Relaxed structures: WMoO6

The crystal structure of WMoO6 was changed from Cmm2 (form 1) to Cmm2 (form 2) or P21/c. The composition was held, and the atoms and the lattice relaxed within each structure's symmetry.

WMoO6 (Cmm2), started as Cmm2 (form 1), relaxed in SCAN (VASP):
{"group": "Cmm2", "cell": {"a": 10.687, "b": 10.707, "c": 3.902}, "sites": [["Mo", "4d", 0.2276, 0.5, 0.0674], ["O", "4d", 0.2439, 0.5, 0.5062], ["O", "4e", 0, 0.2449, 0.4892], ["O", "8f", 0.1216, 0.3737, 0.0064], ["O", "8f", 0.1276, 0.122, 0.9925], ["W", "4e", 0, 0.2283, 0.9394]]}

WMoO6 (C2/m), unstable to distortion according to a learned potential, relaxed in r2SCAN (VASP):
{"group": "C2/m", "cell": {"a": 9.082, "b": 5.378, "c": 5.239, "beta": 125.23}, "sites": [["Mo", "2c", 0, 0, 0.5], ["O", "4i", 0.2494, 0, 0.668], ["O", "8j", 0.0411, 0.2494, 0.7905], ["W", "2b", 0, 0.5, 0]]}

WMoO6 (C2/m), unstable to distortion according to a learned potential, relaxed in PBE (GPAW):
{"group": "C2/m", "cell": {"a": 9.283, "b": 5.405, "c": 5.36, "beta": 125.26}, "sites": [["Mo", "2c", 0, 0, 0.5], ["O", "4i", 0.2494, 0, 0.7039], ["O", "8j", 0.0228, 0.2495, 0.7723], ["W", "2b", 0, 0.5, 0]]}

WMoO6 (C2/m), unstable to distortion according to a learned potential, relaxed in SCAN (VASP):
{"group": "C2/m", "cell": {"a": 9.024, "b": 5.363, "c": 5.205, "beta": 125.21}, "sites": [["Mo", "2c", 0, 0, 0.5], ["O", "4i", 0.2497, 0, 0.8362], ["O", "8j", 0.0437, 0.2497, 0.2941], ["W", "2b", 0, 0.5, 0]]}
